Crystal record: NbSn2S3Se3 (R3)

NbSn2S3Se3 was derived from HfSn2S3Se3 (R3; itself made from SnS2 by substitution) by replacing Hf by Nb.

VASP relaxed the cell in r2SCAN+rVV10, with PBE PAW potentials (S, Se, Nb_sv, Sn_d), a 500 eV cutoff, Gaussian smearing of 0.1 eV. A copy was also relaxed with rev-vdW-DF2 (VASP).

Computing times, on virtual CPUs of a shared AMD EPYC server
Method | k-points | One run
r2SCAN+rVV10 (VASP) | 6×6×6 | not given
rev-vdW-DF2 (VASP) | 6×6×6 | not given
TASK (VASP) | 6×6×6 | not given
HSE06 (VASP) | 6×6×6 | not given
PBEsol+DMFT (w2dynamics) | 6×6×6 | 14 min on 8 CPUs
One run is the wall time to compute the 9-atom cell from scratch, at fixed geometry with those k-points, plus any analysis of its bands, orbitals and charges, which differs between methods. HSE06 (VASP) takes its exact exchange from every second k-point along each axis. DMFT's k-points and times are for primitive cells, which can have fewer atoms, and one run covers its bands and all the iterations of its loop.

The formation energy's elemental references include the S8 molecule. The density of states is a broadened average over interpolated bands, and can be 20% or more from the value at the Fermi level itself.

The crystal is trigonal (R3). Its primitive cell in POSCAR format:
NbSn2S3Se3
1.0
3.2552 1.8794 6.0051
-3.2552 1.8794 6.0051
0 -3.7588 6.0051
S Se Sn Nb
3 3 2 1
Direct
0.0815 0.407 0.7515
0.7515 0.0815 0.407
0.407 0.7515 0.0815
0.6154 0.2192 0.9158
0.2192 0.9158 0.6154
0.9158 0.6154 0.2192
0.6605 0.6605 0.6605
0.3264 0.3264 0.3264
0.0227 0.0227 0.0227

Property | Method and value
Formation energy (eV/atom) | r2SCAN+rVV10 gives −0.666, rev-vdW-DF2 gives −0.589
Volume per atom (Å³) | r2SCAN+rVV10 gives 24.49, rev-vdW-DF2 gives 24.47
Density of states at E_F (states/eV per atom) | r2SCAN+rVV10 gives 0.22, rev-vdW-DF2 gives 0.24

It has no band gap in r2SCAN+rVV10, and the states at the Fermi level are mainly Nb d, Se p and Sn s. It has none in HSE06 either. Dynamical mean-field theory (PBEsol+DMFT in w2dynamics; U = 3 eV and J = 0.48 eV on Nb d; a static U of 3 eV on S p and 3 eV on Se p) describes the paramagnet at 600 K. Such results depend on U and J, and some true Mott insulators stay metals. The paramagnet is a Fermi liquid. It has a mass enhancement of 1.1 and no large unscreened d moment.